Orthorhombic Cu2GeSeTe2 from first principles

The starting structure is a calculated one from the Open Quantum Materials Database.

Method
We optimised the atoms and lattice with plane-wave r2SCAN in VASP, keeping the symmetry. We then ran the hybrid HSE06 (VASP) on the result. For comparison we relaxed it with PBEsol (VASP) and the machine-learned potential PET-OMat-S.

Computing times, on virtual CPUs of a shared AMD EPYC server
Method | k-points | One run
r2SCAN (VASP) | 9×9×9 | not given
r2SCAN (GPAW) | 9×9×9 | 10 min on 8 CPUs
PBEsol (VASP) | 9×9×9 | not given
TM (VASP) | 9×9×9 | not given
HSE06 (VASP) | 8×8×8 | not given
HSE12s (VASP) | 5×5×5 | not given
PET-OMat-S | n/a | under 1 s on 1 CPU
One run is the wall time to compute the 6-atom cell from scratch, at fixed geometry with those k-points, plus any analysis of its bands, orbitals and charges, which differs between methods. HSE06 (VASP) takes its exact exchange from every second k-point along each axis.

HSE06 tends to make a metal's bands too wide and its moments too large, so a GGA is often nearer to measurement. The density of states is a broadened average over interpolated bands, and can be 20% or more from the value at the Fermi level itself.

Structure
data_Cu2GeSeTe2
_symmetry_space_group_name_H-M 'Imm2'
_symmetry_Int_Tables_number 44
_cell_length_a 4.237
_cell_length_b 12.418
_cell_length_c 5.707
_cell_angle_alpha 90
_cell_angle_beta 90
_cell_angle_gamma 90
loop_
_atom_site_label
_atom_site_fract_x
_atom_site_fract_y
_atom_site_fract_z
Cu1 0 0.3412 0.0002
Ge1 0 0 0.0127
Se1 0.5 0 0.2595
Te1 0 0.171 0.7455

Properties
Property | Method and value
Formation energy (eV/atom) | r2SCAN gives −0.168, PBEsol gives −0.105, PET-OMat-S gives −0.140
Volume per atom (Å³) | r2SCAN gives 25.02, PBEsol gives 24.50, PET-OMat-S gives 25.72
Bulk modulus (GPa) | PET-OMat-S gives 52
Density of states at E_F (states/eV per atom) | r2SCAN gives 0.22, HSE06 gives 0.10, PBEsol gives 0.24

It has no band gap in r2SCAN, and the states at the Fermi level are mainly Cu d and Te p. It has none in HSE06 either.

Stability
At 0 K, PET-OMat-S finds no imaginary vibration in a supercell of 24 atoms.